Crystal record: SrMn7O12 (Im-3)

The starting structure is Materials Project mp-1105343.

Method
VASP relaxed the atoms and the lattice in PBE+U, with PBE PAW potentials (O, Mn_pv, Sr_sv), a 520 eV cutoff, Gaussian smearing of 0.05 eV, U = 3.9 eV on Mn d and 4×4×4 k-points along the computed cell's own vectors. r2SCAN was run once at that geometry, with no U, from the same starting spins. The spins are collinear and spin–orbit coupling is left out, so no moment has an orbital part. An atom's moment is the part within a sphere round it, so the atoms' moments needn't add up to the cell's. In a test, such moments on V to Ni lay typically 0.2 to 0.4 μB from measured ordered moments. In a test, a search of spin orders like the one below ended with antiparallel spins for three in four known antiferromagnets, and with parallel ones for seven in eight ferromagnets.

Computing times, on virtual CPUs of a shared Intel Xeon server
Method | k-points | Work | Runs | Total CPU time
PBE+U (VASP) | 4×4×4 | 1 cell of 20 atoms, relaxed | 5 | 90 min
r2SCAN (VASP) | 4×4×4 | 1 cell of 20 atoms, fixed geometry | 1 | 18 min
A total includes any relaxation, mostly from another method's geometry, and further runs for band edges, spin states, other properties or references, whose cells and meshes can differ.

In a metal, r2SCAN tends to overstate moments. The PBE+U formation energy is against the pure elements, each relaxed by the same method but with no U on Mn. It includes the fitted corrections of Wang et al. (2021) that the Materials Project uses: −0.687 eV for each O and −1.668 eV for each Mn. In a test on known compounds, such values lay typically 0.05 eV per atom from measured enthalpies, and over 0.18 in one case of ten. It doesn't show whether the crystal is stable against other compounds.

Results
Property | Method and value
Net spin moment of the 20-atom cell | PBE+U gives 27.00 μB, r2SCAN gives 27.00 μB
Formation energy | PBE+U gives −2.136 eV/atom
Volume | PBE+U gives 10.69 Å³ per atom

In PBE+U the state given has parallel spins, and no gap or one of under 0.1 eV. Its spins started with sizes of 5 μB on Mn. The crystal was first relaxed from a start with parallel spins, and two other patterns of signs were then tried at that geometry. The first state is the one given. The nearest other had antiparallel spins that don't cancel, with a net moment of 3.00 μB for this cell, and lay 90 meV per atom of Mn above it. An order that wasn't tried may lie lower. The relaxation kept the symmetry of the atoms and their starting spins. Any distortions of under 0.02 Å were then averaged out.

Structure
The crystal is cubic, Im-3 (No. 204), with a = 7.535 Å. These and the sites are of the conventional cell, and the computed one has 20 atoms.

Element | Site | Position | Spin moment in PBE+U (μB) | Spin moment in r2SCAN (μB)
O | 24g | 0, 0.3113, 0.1797 | −0.10 | −0.01
Mn | 8c | 1/4, 1/4, 1/4 | 3.84 | 3.63
Mn | 6b | 0, 0, 1/2 | 4.02 | 3.89
Sr | 2a | 0, 0, 0 | 0.01 | 0.01